Relaxed structures: ZrTi2N3

Biaxial strain was applied to ZrTi2N3 in the (10-10) plane. Positive strain is tensile. Indices refer to the conventional cell of the ordered crystal (P-3m1). On the cubic axes of the simpler crystal in which Ti and Zr aren't told apart, (10-10) is of the type {211}. The atoms and the rest of the lattice relaxed, so that the only stress is the imposed one.

ZrTi2N3 (P-3m1), -3% biaxial strain in the (10-10) plane, relaxed in PBEsol (VASP):
{"group": "C2/m", "cell": {"a": 5.421, "b": 2.971, "c": 7.266, "beta": 90.58}, "sites": [["N", "2a", 0, 0, 0], ["N", "4i", 0.1688, 0.5, 0.3163], ["Ti", "4i", 0.1656, 0.5, 0.8419], ["Zr", "2c", 0, 0, 0.5]]}

ZrTi2N3 (P-3m1), -1.5% biaxial strain in the (10-10) plane, relaxed in PBEsol (VASP):
{"group": "C2/m", "cell": {"a": 5.361, "b": 3.017, "c": 7.378, "beta": 90.28}, "sites": [["N", "2a", 0, 0, 0], ["N", "4i", 0.1677, 0.5, 0.3163], ["Ti", "4i", 0.166, 0.5, 0.8416], ["Zr", "2c", 0, 0, 0.5]]}

ZrTi2N3 (P-3m1), +1.5% biaxial strain in the (10-10) plane, relaxed in PBEsol (VASP):
{"group": "C2/m", "cell": {"a": 5.252, "b": 3.109, "c": 7.603, "beta": 90.24}, "sites": [["N", "2a", 0, 0, 0], ["N", "4i", 0.1657, 0.5, 0.6836], ["Ti", "4i", 0.1674, 0.5, 0.159], ["Zr", "2c", 0, 0, 0.5]]}

ZrTi2N3 (P-3m1), +3% biaxial strain in the (10-10) plane, relaxed in PBEsol (VASP):
{"group": "C2/m", "cell": {"a": 5.201, "b": 3.155, "c": 7.715, "beta": 90.42}, "sites": [["N", "2a", 0, 0, 0], ["N", "4i", 0.1647, 0.5, 0.6835], ["Ti", "4i", 0.1681, 0.5, 0.1593], ["Zr", "2c", 0, 0, 0.5]]}

ZrTi2N3 (P-3m1), +3% biaxial strain in the (10-10) plane, other dimensions held, relaxed in PBEsol (VASP):
{"group": "C2/m", "cell": {"a": 5.305, "b": 3.155, "c": 7.715, "beta": 90.0}, "sites": [["N", "2a", 0, 0, 0], ["N", "4i", 0.1653, 0.5, 0.6826], ["Ti", "4i", 0.1676, 0.5, 0.1591], ["Zr", "2c", 0, 0, 0.5]]}
